Relaxed structures: MgBeZn2O4

One point defect at a time was put into MgBeZn2O4: Be-on-Mg antisite; Zn vacancy; Be-on-Zn antisite. The perfect cell has 40 atoms. Its lattice was held, and the atoms relaxed.

A neutral Be-on-Mg antisite in MgBeZn2O4 (I-42m), 40-atom cell, relaxed in r2SCAN (VASP):
{"group": "I-4", "cell": {"a": 9.813, "c": 8.617}, "sites": [["Be", "2a", 0, 0, 0], ["Be", "2b", 0, 0, 0.5], ["Be", "8g", 0.1, 0.706, 0.003], ["Mg", "8g", 0.0955, 0.6998, 0.5027], ["O", "8g", 0.033, 0.3451, 0.1087], ["O", "8g", 0.043, 0.8663, 0.3894], ["O", "8g", 0.0493, 0.8531, 0.903], ["O", "8g", 0.0747, 0.3552, 0.6157], ["O", "8g", 0.2357, 0.7433, 0.1128], ["Zn", "2c", 0, 0.5, 0.25], ["Zn", "2d", 0, 0.5, 0.75], ["Zn", "8g", 0.0985, 0.1944, 0.755], ["Zn", "8g", 0.0991, 0.1967, 0.2442]]}

A neutral Be-on-Mg antisite in MgBeZn2O4 (I-42m), 40-atom cell, relaxed in PBEsol (VASP):
{"group": "I-4", "cell": {"a": 9.836, "c": 8.576}, "sites": [["Be", "2a", 0, 0, 0], ["Be", "2b", 0, 0, 0.5], ["Be", "8g", 0.1, 0.7064, 0.0026], ["Mg", "8g", 0.0952, 0.6997, 0.5029], ["O", "8g", 0.0325, 0.3449, 0.1088], ["O", "8g", 0.0429, 0.8668, 0.3893], ["O", "8g", 0.0494, 0.8531, 0.9035], ["O", "8g", 0.0756, 0.3554, 0.6162], ["O", "8g", 0.2354, 0.7431, 0.1129], ["Zn", "2c", 0, 0.5, 0.25], ["Zn", "2d", 0, 0.5, 0.75], ["Zn", "8g", 0.0987, 0.1943, 0.7554], ["Zn", "8g", 0.0991, 0.1967, 0.2442]]}

A neutral Zn vacancy in MgBeZn2O4 (I-42m), 40-atom cell, spin-polarized, relaxed in r2SCAN (VASP):
{"group": "I-4", "cell": {"a": 9.813, "c": 8.617}, "sites": [["Be", "2a", 0, 0, 0], ["Be", "8g", 0.1038, 0.7018, 0.4973], ["Mg", "2b", 0, 0, 0.5], ["Mg", "8g", 0.096, 0.6968, 0.9977], ["O", "8g", 0.0319, 0.3317, 0.599], ["O", "8g", 0.0439, 0.8665, 0.8892], ["O", "8g", 0.0586, 0.8357, 0.3856], ["O", "8g", 0.0689, 0.3549, 0.1131], ["O", "8g", 0.2359, 0.7455, 0.6093], ["Zn", "2c", 0, 0.5, 0.25], ["Zn", "8g", 0.0985, 0.2069, 0.7518], ["Zn", "8g", 0.1, 0.1987, 0.251]]}

A neutral Zn vacancy in MgBeZn2O4 (I-42m), 40-atom cell, spin-polarized, relaxed in PBEsol (VASP):
{"group": "I-4", "cell": {"a": 9.836, "c": 8.576}, "sites": [["Be", "2a", 0, 0, 0], ["Be", "8g", 0.1033, 0.7022, 0.4976], ["Mg", "2b", 0, 0, 0.5], ["Mg", "8g", 0.096, 0.696, 0.9969], ["O", "8g", 0.0315, 0.3308, 0.5997], ["O", "8g", 0.0438, 0.8669, 0.8891], ["O", "8g", 0.0583, 0.8352, 0.385], ["O", "8g", 0.0694, 0.3553, 0.113], ["O", "8g", 0.2357, 0.7454, 0.6094], ["Zn", "2c", 0, 0.5, 0.25], ["Zn", "8g", 0.0985, 0.2067, 0.7517], ["Zn", "8g", 0.1002, 0.199, 0.2507]]}

A neutral Be-on-Zn antisite in MgBeZn2O4 (I-42m), 40-atom cell, relaxed in r2SCAN (VASP):
{"group": "I-4", "cell": {"a": 9.813, "c": 8.617}, "sites": [["Be", "2a", 0, 0, 0], ["Be", "2d", 0, 0.5, 0.75], ["Be", "8g", 0.1027, 0.6959, 0.5065], ["Mg", "2b", 0, 0, 0.5], ["Mg", "8g", 0.0982, 0.6954, 0.9907], ["O", "8g", 0.0254, 0.361, 0.631], ["O", "8g", 0.0442, 0.8675, 0.8865], ["O", "8g", 0.0572, 0.8303, 0.3941], ["O", "8g", 0.0657, 0.356, 0.1088], ["O", "8g", 0.2375, 0.7472, 0.6095], ["Zn", "2c", 0, 0.5, 0.25], ["Zn", "8g", 0.0971, 0.2014, 0.2503], ["Zn", "8g", 0.1008, 0.2024, 0.7485]]}

A neutral Be-on-Zn antisite in MgBeZn2O4 (I-42m), 40-atom cell, relaxed in PBEsol (VASP):
{"group": "I-4", "cell": {"a": 9.836, "c": 8.576}, "sites": [["Be", "2a", 0, 0, 0], ["Be", "2d", 0, 0.5, 0.75], ["Be", "8g", 0.1023, 0.6957, 0.5069], ["Mg", "2b", 0, 0, 0.5], ["Mg", "8g", 0.0984, 0.6954, 0.9906], ["O", "8g", 0.0246, 0.361, 0.6312], ["O", "8g", 0.0439, 0.8681, 0.8862], ["O", "8g", 0.0574, 0.8297, 0.3941], ["O", "8g", 0.066, 0.3561, 0.1089], ["O", "8g", 0.2369, 0.747, 0.6099], ["Zn", "2c", 0, 0.5, 0.25], ["Zn", "8g", 0.097, 0.2015, 0.2502], ["Zn", "8g", 0.1008, 0.2024, 0.7483]]}
